Relaxed structures: Mg2HfPd9

In Mg2HfPd9, one Mg atom in 4 was replaced by Zn, Cd or In. All runs used one cell of 24 atoms, in which the atoms and the lattice relaxed.

Mg2HfPd9 (P4/mmm), relaxed in BEEF-vdW (VASP):
{"group": "P4/mmm", "cell": {"a": 4.02, "c": 12.043}, "sites": [["Hf", "1a", 0, 0, 0], ["Mg", "2g", 0, 0, 0.3357], ["Pd", "1c", 0.5, 0.5, 0], ["Pd", "2e", 0, 0.5, 0.5], ["Pd", "2h", 0.5, 0.5, 0.3317], ["Pd", "4i", 0, 0.5, 0.1649]]}

Mg2HfPd9 (P4/mmm), relaxed in r2SCAN+SOC (our DFT code):
{"group": "P4/mmm", "cell": {"a": 3.958, "c": 11.809}, "sites": [["Hf", "1a", 0, 0, 0], ["Mg", "2g", 0, 0, 0.3367], ["Pd", "1c", 0.5, 0.5, 0], ["Pd", "2e", 0, 0.5, 0.5], ["Pd", "2h", 0.5, 0.5, 0.3327], ["Pd", "4i", 0, 0.5, 0.1665]]}

Mg2HfPd9 (P4/mmm), relaxed in HSE06 (our DFT code):
{"group": "P4/mmm", "cell": {"a": 3.96, "c": 11.901}, "sites": [["Hf", "1a", 0, 0, 0], ["Mg", "2g", 0, 0, 0.3361], ["Pd", "1c", 0.5, 0.5, 0], ["Pd", "2e", 0, 0.5, 0.5], ["Pd", "2h", 0.5, 0.5, 0.3313], ["Pd", "4i", 0, 0.5, 0.1647]]}

Mg2HfPd9 (P4/mmm), relaxed in HSE12s (our DFT code):
{"group": "P4/mmm", "cell": {"a": 3.954, "c": 11.924}, "sites": [["Hf", "1a", 0, 0, 0], ["Mg", "2g", 0, 0, 0.3362], ["Pd", "1c", 0.5, 0.5, 0], ["Pd", "2e", 0, 0.5, 0.5], ["Pd", "2h", 0.5, 0.5, 0.3309], ["Pd", "4i", 0, 0.5, 0.1641]]}

Zn substituting for Mg in Mg2HfPd9 (P4/mmm), 1 in 4, relaxed in r2SCAN (our DFT code):
{"group": "I4mm", "cell": {"a": 5.59, "c": 23.521}, "sites": [["Hf", "2a", 0, 0, 0.5013], ["Hf", "2a", 0, 0, 0.9997], ["Mg", "2a", 0, 0, 0.332], ["Mg", "2a", 0, 0, 0.6684], ["Mg", "2a", 0, 0, 0.8301], ["Pd", "4b", 0, 0.5, 0.0005], ["Pd", "4b", 0, 0.5, 0.1665], ["Pd", "4b", 0, 0.5, 0.3332], ["Pd", "8c", 0.2475, 0.2475, 0.2489], ["Pd", "8c", 0.2479, 0.2479, 0.0843], ["Pd", "8c", 0.25, 0.25, 0.9167], ["Zn", "2a", 0, 0, 0.1687]]}

Zn substituting for Mg in Mg2HfPd9 (P4/mmm), 1 in 4, relaxed in PBEsol (our DFT code):
{"group": "I4mm", "cell": {"a": 5.555, "c": 23.343}, "sites": [["Hf", "2a", 0, 0, 0.5012], ["Hf", "2a", 0, 0, 0.9998], ["Mg", "2a", 0, 0, 0.3319], ["Mg", "2a", 0, 0, 0.6683], ["Mg", "2a", 0, 0, 0.8303], ["Pd", "4b", 0, 0.5, 0.0005], ["Pd", "4b", 0, 0.5, 0.1666], ["Pd", "4b", 0, 0.5, 0.333], ["Pd", "8c", 0.2477, 0.2477, 0.2488], ["Pd", "8c", 0.2479, 0.2479, 0.0846], ["Pd", "8c", 0.25, 0.25, 0.9165], ["Zn", "2a", 0, 0, 0.1687]]}

Zn substituting for Mg in Mg2HfPd9 (P4/mmm), 1 in 4, relaxed in BEEF-vdW (VASP):
{"group": "I4mm", "cell": {"a": 5.676, "c": 24.008}, "sites": [["Hf", "2a", 0, 0, 0.5012], ["Hf", "2a", 0, 0, 0.9998], ["Mg", "2a", 0, 0, 0.3324], ["Mg", "2a", 0, 0, 0.6679], ["Mg", "2a", 0, 0, 0.8307], ["Pd", "4b", 0, 0.5, 0.0004], ["Pd", "4b", 0, 0.5, 0.166], ["Pd", "4b", 0, 0.5, 0.3338], ["Pd", "8c", 0.2479, 0.2479, 0.2491], ["Pd", "8c", 0.2483, 0.2483, 0.0833], ["Pd", "8c", 0.25, 0.25, 0.9175], ["Zn", "2a", 0, 0, 0.1681]]}

Zn substituting for Mg in Mg2HfPd9 (P4/mmm), 1 in 4, relaxed in r2SCAN+SOC (our DFT code):
{"group": "I4mm", "cell": {"a": 5.59, "c": 23.512}, "sites": [["Hf", "2a", 0, 0, 0.5013], ["Hf", "2a", 0, 0, 0.9997], ["Mg", "2a", 0, 0, 0.332], ["Mg", "2a", 0, 0, 0.6683], ["Mg", "2a", 0, 0, 0.8301], ["Pd", "4b", 0, 0.5, 0.0005], ["Pd", "4b", 0, 0.5, 0.1665], ["Pd", "4b", 0, 0.5, 0.3332], ["Pd", "8c", 0.2474, 0.2474, 0.2489], ["Pd", "8c", 0.2479, 0.2479, 0.0843], ["Pd", "8c", 0.25, 0.25, 0.9167], ["Zn", "2a", 0, 0, 0.1686]]}

Zn substituting for Mg in Mg2HfPd9 (P4/mmm), 1 in 4, relaxed in HSE06 (our DFT code):
{"group": "I4mm", "cell": {"a": 5.595, "c": 23.689}, "sites": [["Hf", "2a", 0, 0, 0.5014], ["Hf", "2a", 0, 0, 0.9998], ["Mg", "2a", 0, 0, 0.3324], ["Mg", "2a", 0, 0, 0.6682], ["Mg", "2a", 0, 0, 0.8302], ["Pd", "4b", 0, 0.5, 0.0004], ["Pd", "4b", 0, 0.5, 0.1658], ["Pd", "4b", 0, 0.5, 0.334], ["Pd", "8c", 0.247, 0.247, 0.249], ["Pd", "8c", 0.248, 0.248, 0.0833], ["Pd", "8c", 0.2499, 0.2499, 0.4176], ["Zn", "2a", 0, 0, 0.168]]}

Zn substituting for Mg in Mg2HfPd9 (P4/mmm), 1 in 4, relaxed in HSE12s (our DFT code):
{"group": "I4mm", "cell": {"a": 5.587, "c": 23.733}, "sites": [["Hf", "2a", 0, 0, 0.5013], ["Hf", "2a", 0, 0, 0.9999], ["Mg", "2a", 0, 0, 0.3323], ["Mg", "2a", 0, 0, 0.6683], ["Mg", "2a", 0, 0, 0.8302], ["Pd", "4b", 0, 0.5, 0.0003], ["Pd", "4b", 0, 0.5, 0.1656], ["Pd", "4b", 0, 0.5, 0.3342], ["Pd", "8c", 0.2473, 0.2473, 0.2491], ["Pd", "8c", 0.2482, 0.2482, 0.083], ["Pd", "8c", 0.2499, 0.2499, 0.4179], ["Zn", "2a", 0, 0, 0.168]]}

Cd substituting for Mg in Mg2HfPd9 (P4/mmm), 1 in 4, relaxed in r2SCAN (our DFT code):
{"group": "I4mm", "cell": {"a": 5.605, "c": 23.752}, "sites": [["Cd", "2a", 0, 0, 0.1681], ["Hf", "2a", 0, 0, 0.4998], ["Hf", "2a", 0, 0, 0.9993], ["Mg", "2a", 0, 0, 0.3322], ["Mg", "2a", 0, 0, 0.6683], ["Mg", "2a", 0, 0, 0.8322], ["Pd", "4b", 0, 0.5, 0.1662], ["Pd", "4b", 0, 0.5, 0.3344], ["Pd", "4b", 0, 0.5, 0.4993], ["Pd", "8c", 0.2486, 0.2486, 0.7513], ["Pd", "8c", 0.2492, 0.2492, 0.582], ["Pd", "8c", 0.2499, 0.2499, 0.9167]]}

Cd substituting for Mg in Mg2HfPd9 (P4/mmm), 1 in 4, relaxed in PBEsol (our DFT code):
{"group": "I4mm", "cell": {"a": 5.57, "c": 23.549}, "sites": [["Cd", "2a", 0, 0, 0.1681], ["Hf", "2a", 0, 0, 0.4998], ["Hf", "2a", 0, 0, 0.9994], ["Mg", "2a", 0, 0, 0.3322], ["Mg", "2a", 0, 0, 0.6682], ["Mg", "2a", 0, 0, 0.8322], ["Pd", "4b", 0, 0.5, 0.1665], ["Pd", "4b", 0, 0.5, 0.3341], ["Pd", "4b", 0, 0.5, 0.4994], ["Pd", "8c", 0.2487, 0.2487, 0.7511], ["Pd", "8c", 0.2493, 0.2493, 0.5824], ["Pd", "8c", 0.2499, 0.2499, 0.9165]]}

Cd substituting for Mg in Mg2HfPd9 (P4/mmm), 1 in 4, relaxed in BEEF-vdW (VASP):
{"group": "I4mm", "cell": {"a": 5.695, "c": 24.214}, "sites": [["Cd", "2a", 0, 0, 0.1676], ["Hf", "2a", 0, 0, 0.4997], ["Hf", "2a", 0, 0, 0.9993], ["Mg", "2a", 0, 0, 0.3327], ["Mg", "2a", 0, 0, 0.6679], ["Mg", "2a", 0, 0, 0.8328], ["Pd", "4b", 0, 0.5, 0.1658], ["Pd", "4b", 0, 0.5, 0.3349], ["Pd", "4b", 0, 0.5, 0.4993], ["Pd", "8c", 0.2484, 0.2484, 0.7514], ["Pd", "8c", 0.249, 0.249, 0.581], ["Pd", "8c", 0.2499, 0.2499, 0.9175]]}

Cd substituting for Mg in Mg2HfPd9 (P4/mmm), 1 in 4, relaxed in r2SCAN+SOC (our DFT code):
{"group": "I4mm", "cell": {"a": 5.605, "c": 23.744}, "sites": [["Cd", "2a", 0, 0, 0.1681], ["Hf", "2a", 0, 0, 0.4998], ["Hf", "2a", 0, 0, 0.9993], ["Mg", "2a", 0, 0, 0.3323], ["Mg", "2a", 0, 0, 0.6683], ["Mg", "2a", 0, 0, 0.8322], ["Pd", "4b", 0, 0.5, 0.1663], ["Pd", "4b", 0, 0.5, 0.3344], ["Pd", "4b", 0, 0.5, 0.4993], ["Pd", "8c", 0.2487, 0.2487, 0.7513], ["Pd", "8c", 0.2493, 0.2493, 0.582], ["Pd", "8c", 0.25, 0.25, 0.9168]]}

Cd substituting for Mg in Mg2HfPd9 (P4/mmm), 1 in 4, relaxed in HSE06 (our DFT code):
{"group": "I4mm", "cell": {"a": 5.607, "c": 23.932}, "sites": [["Cd", "2a", 0, 0, 0.1676], ["Hf", "2a", 0, 0, 0.4999], ["Hf", "2a", 0, 0, 0.9992], ["Mg", "2a", 0, 0, 0.3327], ["Mg", "2a", 0, 0, 0.6682], ["Mg", "2a", 0, 0, 0.8323], ["Pd", "4b", 0, 0.5, 0.1655], ["Pd", "4b", 0, 0.5, 0.335], ["Pd", "4b", 0, 0.5, 0.4994], ["Pd", "8c", 0.2493, 0.2493, 0.7512], ["Pd", "8c", 0.2495, 0.2495, 0.5811], ["Pd", "8c", 0.2499, 0.2499, 0.4177]]}

Cd substituting for Mg in Mg2HfPd9 (P4/mmm), 1 in 4, relaxed in HSE12s (our DFT code):
{"group": "I4mm", "cell": {"a": 5.601, "c": 23.961}, "sites": [["Cd", "2a", 0, 0, 0.1676], ["Hf", "2a", 0, 0, 0.4998], ["Hf", "2a", 0, 0, 0.9993], ["Mg", "2a", 0, 0, 0.3326], ["Mg", "2a", 0, 0, 0.6683], ["Mg", "2a", 0, 0, 0.8322], ["Pd", "4b", 0, 0.5, 0.1653], ["Pd", "4b", 0, 0.5, 0.3352], ["Pd", "4b", 0, 0.5, 0.4994], ["Pd", "8c", 0.2492, 0.2492, 0.7512], ["Pd", "8c", 0.2494, 0.2494, 0.5809], ["Pd", "8c", 0.25, 0.25, 0.4179]]}

In substituting for Mg in Mg2HfPd9 (P4/mmm), 1 in 4, relaxed in r2SCAN (our DFT code):
{"group": "I4mm", "cell": {"a": 5.602, "c": 23.799}, "sites": [["Hf", "2a", 0, 0, 0.4994], ["Hf", "2a", 0, 0, 0.9991], ["In", "2a", 0, 0, 0.169], ["Mg", "2a", 0, 0, 0.3323], ["Mg", "2a", 0, 0, 0.6684], ["Mg", "2a", 0, 0, 0.8323], ["Pd", "4b", 0, 0.5, 0.1661], ["Pd", "4b", 0, 0.5, 0.3343], ["Pd", "4b", 0, 0.5, 0.4995], ["Pd", "8c", 0.2487, 0.2487, 0.7511], ["Pd", "8c", 0.2497, 0.2497, 0.5821], ["Pd", "8c", 0.2497, 0.2497, 0.9167]]}

In substituting for Mg in Mg2HfPd9 (P4/mmm), 1 in 4, relaxed in PBEsol (our DFT code):
{"group": "I4mm", "cell": {"a": 5.569, "c": 23.606}, "sites": [["Hf", "2a", 0, 0, 0.4995], ["Hf", "2a", 0, 0, 0.9991], ["In", "2a", 0, 0, 0.169], ["Mg", "2a", 0, 0, 0.3322], ["Mg", "2a", 0, 0, 0.6683], ["Mg", "2a", 0, 0, 0.8323], ["Pd", "4b", 0, 0.5, 0.1662], ["Pd", "4b", 0, 0.5, 0.3341], ["Pd", "4b", 0, 0.5, 0.4995], ["Pd", "8c", 0.2486, 0.2486, 0.7511], ["Pd", "8c", 0.2497, 0.2497, 0.5823], ["Pd", "8c", 0.2498, 0.2498, 0.9166]]}

In substituting for Mg in Mg2HfPd9 (P4/mmm), 1 in 4, relaxed in BEEF-vdW (VASP):
{"group": "I4mm", "cell": {"a": 5.689, "c": 24.271}, "sites": [["Hf", "2a", 0, 0, 0.4994], ["Hf", "2a", 0, 0, 0.9991], ["In", "2a", 0, 0, 0.1684], ["Mg", "2a", 0, 0, 0.3328], ["Mg", "2a", 0, 0, 0.6679], ["Mg", "2a", 0, 0, 0.8328], ["Pd", "4b", 0, 0.5, 0.1656], ["Pd", "4b", 0, 0.5, 0.3348], ["Pd", "4b", 0, 0.5, 0.4995], ["Pd", "8c", 0.2487, 0.2487, 0.7512], ["Pd", "8c", 0.2495, 0.2495, 0.5812], ["Pd", "8c", 0.2498, 0.2498, 0.9176]]}

In substituting for Mg in Mg2HfPd9 (P4/mmm), 1 in 4, relaxed in r2SCAN+SOC (our DFT code):
{"group": "I4mm", "cell": {"a": 5.602, "c": 23.79}, "sites": [["Hf", "2a", 0, 0, 0.4994], ["Hf", "2a", 0, 0, 0.9991], ["In", "2a", 0, 0, 0.169], ["Mg", "2a", 0, 0, 0.3323], ["Mg", "2a", 0, 0, 0.6684], ["Mg", "2a", 0, 0, 0.8323], ["Pd", "4b", 0, 0.5, 0.1661], ["Pd", "4b", 0, 0.5, 0.3343], ["Pd", "4b", 0, 0.5, 0.4995], ["Pd", "8c", 0.2487, 0.2487, 0.7511], ["Pd", "8c", 0.2497, 0.2497, 0.582], ["Pd", "8c", 0.2498, 0.2498, 0.9168]]}

In substituting for Mg in Mg2HfPd9 (P4/mmm), 1 in 4, relaxed in HSE06 (our DFT code):
{"group": "I4mm", "cell": {"a": 5.597, "c": 24.01}, "sites": [["Hf", "2a", 0, 0, 0.4993], ["Hf", "2a", 0, 0, 0.9992], ["In", "2a", 0, 0, 0.1683], ["Mg", "2a", 0, 0, 0.3327], ["Mg", "2a", 0, 0, 0.6681], ["Mg", "2a", 0, 0, 0.8325], ["Pd", "4b", 0, 0.5, 0.1653], ["Pd", "4b", 0, 0.5, 0.3351], ["Pd", "4b", 0, 0.5, 0.4996], ["Pd", "8c", 0.2492, 0.2492, 0.7509], ["Pd", "8c", 0.2497, 0.2497, 0.9177], ["Pd", "8c", 0.2498, 0.2498, 0.5814]]}

In substituting for Mg in Mg2HfPd9 (P4/mmm), 1 in 4, relaxed in HSE12s (our DFT code):
{"group": "I4mm", "cell": {"a": 5.597, "c": 23.975}, "sites": [["Hf", "2a", 0, 0, 0.4992], ["Hf", "2a", 0, 0, 0.9992], ["In", "2a", 0, 0, 0.1683], ["Mg", "2a", 0, 0, 0.3325], ["Mg", "2a", 0, 0, 0.6684], ["Mg", "2a", 0, 0, 0.8323], ["Pd", "4b", 0, 0.5, 0.1652], ["Pd", "4b", 0, 0.5, 0.3352], ["Pd", "4b", 0, 0.5, 0.4996], ["Pd", "8c", 0.2494, 0.2494, 0.7508], ["Pd", "8c", 0.2497, 0.2497, 0.918], ["Pd", "8c", 0.2498, 0.2498, 0.5812]]}
